Hexagonal Zr3Co3C5 from first principles

The starting structure is that of Zr3Al3C5 (P63/mmc), with Al replaced by Co.

VASP relaxed the atoms and the lattice in PBE, with PBE PAW potentials (C, Co, Zr_sv), a 520 eV cutoff, Gaussian smearing of 0.1 eV and 9×9×1 k-points along the computed cell's own vectors. The spins are collinear and spin–orbit coupling is left out, so no moment has an orbital part. An atom's moment is the part within a sphere round it, so the atoms' moments needn't add up to the cell's.

Computing times, on virtual CPUs of a shared server
Method | k-points | Work | Runs | Total CPU time
PBE (VASP) | 9×9×1 | 1 cell of 22 atoms, relaxed | 5 | 76 min
A total includes any relaxation, mostly from another method's geometry, and further runs for band edges, spin states, other properties or references, whose cells and meshes can differ.

A machine-learned potential finds that the relaxed structure, once disturbed, distorts and gains about 8 meV per atom or more. The PBE formation energy is against the pure elements, each relaxed by the same method, and has no fitted corrections. In a test on known compounds, such values lay typically 0.05 eV per atom from measured enthalpies, and over 0.18 in one case of ten. It doesn't show whether the crystal is stable against other compounds.

The crystal is hexagonal (P63/mmc). Its 22-atom cell in extended XYZ format, in Å:
22
Lattice="3.2792 0 0 -1.6396 2.8399 0 0 0 26.4618" pbc="T T T"
C 0 1.893 11.848
C 0 1.893 1.382
C 0 0 22.197
C 0 0 4.265
C 0 1.893 6.615
C 1.64 0.947 14.613
C 1.64 0.947 25.079
C 0 0 17.496
C 1.64 0.947 19.846
C 0 0 8.966
Co 0 0 19.846
Co 0 1.893 8.427
Co 1.64 0.947 18.035
Co 1.64 0.947 21.658
Co 0 1.893 4.804
Co 0 0 6.615
Zr 1.64 0.947 10.54
Zr 0 1.893 15.922
Zr 0 0 13.231
Zr 1.64 0.947 2.691
Zr 0 0 0
Zr 0 1.893 23.771

Spin moments in μB, in the same order of atoms:
PBE: 0.00 0.00 0.00 0.00 0.00 0.00 0.00 0.00 0.00 0.00 0.00 0.00 0.00 0.00 0.00 0.00 0.00 0.00 0.00 0.00 0.00 0.00

Property | Method and value
Net spin moment of the 22-atom cell | PBE gives 0.00 μB
Formation energy | PBE gives −0.357 eV/atom
Volume | PBE gives 11.20 Å³ per atom

In PBE the state given has no atom with a moment of 0.1 μB or more, and no gap or one of under 0.1 eV. Its spins started with sizes of 2.5 μB on Co. The crystal was first relaxed from a start with parallel spins, and two other patterns of signs were then tried at that geometry. Both ended with much the same moments as the first. An order that wasn't tried may lie lower. The relaxation kept the symmetry of the atoms and their starting spins. Any distortions of under 0.02 Å were then averaged out.